Relaxed structures: Nb2N

In Nb2N, every Nb atom was replaced by V, Cr or Ta. Each began in the structure of Nb2N, and the atoms and the lattice relaxed within its symmetry.

V2N (P-31m), relaxed in PBEsol (VASP):
{"group": "P-31m", "cell": {"a": 4.853, "c": 4.496}, "sites": [["N", "1a", 0, 0, 0], ["N", "2d", "1/3", "2/3", 0.5], ["V", "6k", 0, 0.3357, 0.7529]]}

V2N (P-31m), held on the lattice of Nb2N, relaxed in PBEsol (VASP):
{"group": "P-31m", "cell": {"a": 5.26, "c": 4.947}, "sites": [["N", "1a", 0, 0, 0], ["N", "2d", "1/3", "2/3", 0.5], ["V", "6k", 0, 0.3234, 0.7313]]}
